Relaxed structures: WAl12

In WAl12, one Al atom in 24 was replaced by Si, Hg or Pb. All runs used one cell of 26 atoms, in which the atoms and the lattice relaxed.

Si substituting for Al in WAl12 (Im-3), 1 in 24, relaxed in r2SCAN:
26
Lattice="-0.0148 -7.509 0 0 0 7.5163 -7.5484 -0.0148 0" pbc="T T T"
Al -5.233 -6.129 0
Al -2.32 -6.102 0
Al -5.232 -1.442 0
Al -2.296 -1.421 0
W -7.536 -0.031 0
Al -0.014 -5.204 1.413
Al -5.211 -3.778 1.445
Al -2.366 -3.753 1.46
Al -7.526 -2.329 1.457
Al -3.795 -6.058 2.347
Al -3.776 -1.447 2.326
Al -6.123 -0.031 2.312
Al -1.417 -0.006 2.303
Al -6.136 -5.17 3.758
Al -1.488 -5.173 3.758
W -3.835 -3.737 3.758
Si -6.024 -2.287 3.758
Al -1.504 -2.34 3.758
Al -3.795 -6.058 5.169
Al -3.776 -1.447 5.19
Al -6.123 -0.031 5.204
Al -1.417 -0.006 5.213
Al -0.014 -5.204 6.104
Al -5.211 -3.778 6.071
Al -2.366 -3.753 6.056
Al -7.526 -2.329 6.059

Si substituting for Al in WAl12 (Im-3), 1 in 24, relaxed in PBEsol:
26
Lattice="-0.0189 -7.5083 0 0 0 7.5151 -7.5415 -0.0188 0" pbc="T T T"
Al -5.223 -6.141 0
Al -2.332 -6.11 0
Al -5.216 -1.436 0
Al -2.307 -1.412 0
W -7.529 -0.035 0
Al -0.017 -5.195 1.403
Al -5.196 -3.779 1.434
Al -2.373 -3.753 1.449
Al -7.519 -2.342 1.445
Al -3.774 -1.44 2.339
Al -6.128 -0.033 2.324
Al -1.407 -0.009 2.312
Al -3.797 -6.068 2.355
Al -6.15 -5.15 3.758
Al -1.483 -5.168 3.758
W -3.831 -3.739 3.758
Al -1.481 -2.354 3.758
Si -6.035 -2.307 3.758
Al -3.797 -6.068 5.16
Al -3.774 -1.44 5.177
Al -6.128 -0.033 5.191
Al -1.407 -0.009 5.203
Al -0.017 -5.195 6.112
Al -5.196 -3.779 6.081
Al -2.373 -3.753 6.066
Al -7.519 -2.342 6.07

Si substituting for Al in WAl12 (Im-3), 1 in 24, relaxed in r2SCAN+SOC:
26
Lattice="-0.0151 -7.5079 0 0 0 7.5155 -7.5487 -0.0151 0" pbc="T T T"
Al -5.233 -6.129 0
Al -2.32 -6.101 0
Al -5.233 -1.443 0
Al -2.296 -1.421 0
W -7.536 -0.032 0
Al -0.014 -5.203 1.412
Al -5.211 -3.777 1.445
Al -2.366 -3.752 1.46
Al -7.527 -2.329 1.458
Al -3.796 -6.057 2.347
Al -3.776 -1.447 2.326
Al -6.123 -0.031 2.312
Al -1.417 -0.007 2.303
Al -6.136 -5.169 3.758
Al -1.489 -5.172 3.758
W -3.835 -3.736 3.758
Si -6.024 -2.286 3.758
Al -1.504 -2.34 3.758
Al -3.796 -6.057 5.169
Al -3.776 -1.447 5.19
Al -6.123 -0.031 5.203
Al -1.417 -0.007 5.213
Al -0.014 -5.203 6.103
Al -5.211 -3.777 6.07
Al -2.366 -3.752 6.055
Al -7.527 -2.329 6.058

Si substituting for Al in WAl12 (Im-3), 1 in 24, relaxed in HSE06:
26
Lattice="-0.0163 -7.5237 0 0 0 7.5308 -7.5572 -0.0162 0" pbc="T T T"
Al -5.233 -6.15 0
Al -2.328 -6.118 0
Al -5.231 -1.44 0
Al -2.305 -1.416 0
W -7.544 -0.032 0
Al -0.014 -5.209 1.409
Al -5.209 -3.786 1.442
Al -2.375 -3.759 1.457
Al -7.533 -2.341 1.45
Al -3.783 -1.446 2.34
Al -6.138 -0.032 2.322
Al -1.412 -0.009 2.311
Al -3.802 -6.073 2.357
Al -6.158 -5.166 3.765
Al -1.486 -5.181 3.765
W -3.839 -3.746 3.765
Al -1.497 -2.353 3.765
Si -6.043 -2.305 3.765
Al -3.802 -6.073 5.173
Al -3.783 -1.446 5.191
Al -6.138 -0.032 5.208
Al -1.412 -0.009 5.22
Al -0.014 -5.209 6.122
Al -5.209 -3.786 6.089
Al -2.375 -3.759 6.074
Al -7.533 -2.341 6.08

Hg substituting for Al in WAl12 (Im-3), 1 in 24, relaxed in r2SCAN:
26
Lattice="0.0221 -7.547 0 0 0 7.5602 -7.6148 0.0221 0" pbc="T T T"
W -7.579 -7.523 0
Al -5.241 -6.115 0
Al -2.295 -6.128 0
Al -5.281 -1.416 0
Al -2.334 -1.399 0
Al -7.587 -5.204 1.414
Al -0.029 -2.322 1.375
Al -5.192 -3.773 1.463
Al -2.36 -3.78 1.468
Al -6.152 -7.489 2.285
Al -1.401 -7.539 2.305
Al -3.768 -6.097 2.366
Al -3.804 -1.456 2.363
Al -6.101 -5.163 3.78
Al -1.447 -5.19 3.78
W -3.745 -3.792 3.78
Hg -6.316 -2.317 3.78
Al -1.53 -2.322 3.78
Al -3.768 -6.097 5.194
Al -3.804 -1.456 5.197
Al -6.152 -7.489 5.275
Al -1.401 -7.539 5.255
Al -7.587 -5.204 6.146
Al -5.192 -3.773 6.097
Al -2.36 -3.78 6.092
Al -0.029 -2.322 6.186

Hg substituting for Al in WAl12 (Im-3), 1 in 24, relaxed in PBEsol:
26
Lattice="0.0231 -7.5415 0 0 0 7.5586 -7.6068 0.0231 0" pbc="T T T"
W -7.571 -7.517 0
Al -5.223 -6.124 0
Al -2.304 -6.135 0
Al -5.266 -1.4 0
Al -2.344 -1.387 0
Al -7.577 -5.187 1.402
Al -0.026 -2.331 1.368
Al -5.177 -3.767 1.454
Al -2.37 -3.776 1.454
Al -6.16 -7.486 2.303
Al -1.386 -7.533 2.319
Al -3.763 -6.102 2.377
Al -3.804 -1.444 2.376
Al -1.428 -5.169 3.779
Al -6.108 -5.142 3.779
W -3.738 -3.789 3.779
Hg -6.313 -2.334 3.779
Al -1.512 -2.332 3.779
Al -1.386 -7.533 5.24
Al -3.763 -6.102 5.182
Al -3.804 -1.444 5.182
Al -6.16 -7.486 5.255
Al -5.177 -3.767 6.104
Al -2.37 -3.776 6.104
Al -7.577 -5.187 6.157
Al -0.026 -2.331 6.19

Hg substituting for Al in WAl12 (Im-3), 1 in 24, relaxed in r2SCAN+SOC:
26
Lattice="0.0218 -7.5417 0 0 0 7.5594 -7.6114 0.0218 0" pbc="T T T"
W -7.575 -7.519 0
Al -5.24 -6.111 0
Al -2.296 -6.125 0
Al -5.276 -1.413 0
Al -2.331 -1.399 0
Al -7.584 -5.201 1.415
Al -0.025 -2.321 1.377
Al -5.192 -3.77 1.465
Al -2.359 -3.777 1.468
Al -6.151 -7.488 2.287
Al -1.402 -7.533 2.304
Al -3.769 -6.093 2.366
Al -3.802 -1.454 2.362
Al -6.104 -5.155 3.78
Al -1.447 -5.188 3.78
W -3.746 -3.787 3.78
Hg -6.312 -2.314 3.78
Al -1.524 -2.32 3.78
Al -3.769 -6.093 5.194
Al -3.802 -1.454 5.197
Al -6.151 -7.488 5.272
Al -1.402 -7.533 5.255
Al -7.584 -5.201 6.145
Al -5.192 -3.77 6.095
Al -2.359 -3.777 6.092
Al -0.025 -2.321 6.182

Hg substituting for Al in WAl12 (Im-3), 1 in 24, relaxed in HSE06:
26
Lattice="0.0277 -7.5638 0 0 0 7.5714 -7.6285 0.0277 0" pbc="T T T"
W -7.589 -7.534 0
Al -2.301 -6.15 0
Al -5.239 -6.136 0
Al -5.284 -1.403 0
Al -2.349 -1.389 0
Al -7.595 -5.202 1.406
Al -0.031 -2.33 1.368
Al -5.188 -3.776 1.461
Al -2.372 -3.789 1.46
Al -1.387 -7.555 2.319
Al -6.17 -7.5 2.299
Al -3.767 -6.117 2.379
Al -3.817 -1.451 2.38
Al -6.111 -5.158 3.786
Al -1.432 -5.183 3.786
W -3.742 -3.801 3.786
Hg -6.331 -2.339 3.786
Al -1.526 -2.333 3.786
Al -3.767 -6.117 5.192
Al -3.817 -1.451 5.191
Al -1.387 -7.555 5.252
Al -6.17 -7.5 5.272
Al -5.188 -3.776 6.111
Al -2.372 -3.789 6.111
Al -7.595 -5.202 6.165
Al -0.031 -2.33 6.203

Pb substituting for Al in WAl12 (Im-3), 1 in 24, relaxed in r2SCAN:
26
Lattice="0.0154 -7.5657 0 0 0 7.6428 -7.6412 0.0155 0" pbc="T T T"
W -7.614 -7.548 0
Al -5.246 -6.123 0
Al -2.289 -6.128 0
Al -5.32 -1.462 0
Al -2.351 -1.405 0
Al -7.617 -5.222 1.445
Al -5.219 -3.815 1.446
Al -0.068 -2.335 1.359
Al -2.369 -3.791 1.497
Al -6.127 -7.478 2.22
Al -1.409 -7.556 2.32
Al -3.804 -1.456 2.329
Al -3.765 -6.098 2.375
Al -6.099 -5.283 3.821
Al -1.456 -5.209 3.821
W -3.799 -3.796 3.821
Pb -6.346 -2.308 3.821
Al -1.64 -2.293 3.821
Al -1.409 -7.556 5.323
Al -3.765 -6.098 5.268
Al -3.804 -1.456 5.314
Al -6.127 -7.478 5.423
Al -2.369 -3.791 6.145
Al -7.617 -5.222 6.197
Al -5.219 -3.815 6.197
Al -0.068 -2.335 6.284

Pb substituting for Al in WAl12 (Im-3), 1 in 24, relaxed in PBEsol:
26
Lattice="0.0177 -7.5646 0 0 0 7.6314 -7.6335 0.0179 0" pbc="T T T"
W -7.604 -7.546 0
Al -5.225 -6.139 0
Al -2.295 -6.138 0
Al -5.304 -1.448 0
Al -2.364 -1.392 0
Al -7.606 -5.207 1.43
Al -5.203 -3.812 1.434
Al -0.07 -2.343 1.351
Al -2.378 -3.789 1.479
Al -6.134 -7.478 2.237
Al -1.389 -7.553 2.335
Al -3.804 -1.441 2.344
Al -3.757 -6.109 2.384
Al -6.103 -5.272 3.816
Al -1.435 -5.187 3.816
W -3.793 -3.798 3.816
Pb -6.345 -2.327 3.816
Al -1.63 -2.303 3.816
Al -3.757 -6.109 5.247
Al -1.389 -7.553 5.297
Al -3.804 -1.441 5.287
Al -6.134 -7.478 5.394
Al -7.606 -5.207 6.201
Al -5.203 -3.812 6.197
Al -2.378 -3.789 6.152
Al -0.07 -2.343 6.28

Pb substituting for Al in WAl12 (Im-3), 1 in 24, relaxed in r2SCAN+SOC:
26
Lattice="0.0148 -7.5613 0 0 0 7.6399 -7.6413 0.0148 0" pbc="T T T"
W -7.613 -7.545 0
Al -5.245 -6.121 0
Al -2.289 -6.124 0
Al -5.319 -1.462 0
Al -2.349 -1.405 0
Al -7.617 -5.22 1.445
Al -5.22 -3.814 1.445
Al -0.066 -2.334 1.361
Al -2.369 -3.788 1.498
Al -6.128 -7.476 2.22
Al -1.41 -7.552 2.318
Al -3.804 -1.455 2.327
Al -3.767 -6.095 2.374
Al -6.103 -5.279 3.82
Al -1.459 -5.206 3.82
W -3.803 -3.792 3.82
Pb -6.344 -2.305 3.82
Al -1.639 -2.292 3.82
Al -1.41 -7.552 5.321
Al -3.767 -6.095 5.265
Al -3.804 -1.455 5.313
Al -6.128 -7.476 5.42
Al -2.369 -3.788 6.142
Al -7.617 -5.22 6.195
Al -5.22 -3.814 6.195
Al -0.066 -2.334 6.279

Pb substituting for Al in WAl12 (Im-3), 1 in 24, relaxed in HSE06:
26
Lattice="0.0178 -7.585 0 0 0 7.6444 -7.6483 0.018 0" pbc="T T T"
Al -2.292 -6.151 0
Al -5.24 -6.149 0
Al -5.318 -1.457 0
Al -2.362 -1.398 0
W -7.635 0.017 0
Al -7.619 -5.227 1.437
Al -5.216 -3.822 1.441
Al -0.067 -2.343 1.358
Al -2.377 -3.799 1.489
Al -6.143 -7.498 2.235
Al -1.396 -7.574 2.334
Al -3.815 -1.451 2.345
Al -3.765 -6.119 2.385
Al -6.11 -5.286 3.822
Al -1.443 -5.208 3.822
W -3.799 -3.808 3.822
Pb -6.355 -2.328 3.822
Al -1.642 -2.307 3.822
Al -1.396 -7.574 5.31
Al -3.765 -6.119 5.259
Al -3.815 -1.451 5.3
Al -6.143 -7.498 5.409
Al -7.619 -5.227 6.208
Al -5.216 -3.822 6.204
Al -2.377 -3.799 6.156
Al -0.067 -2.343 6.287
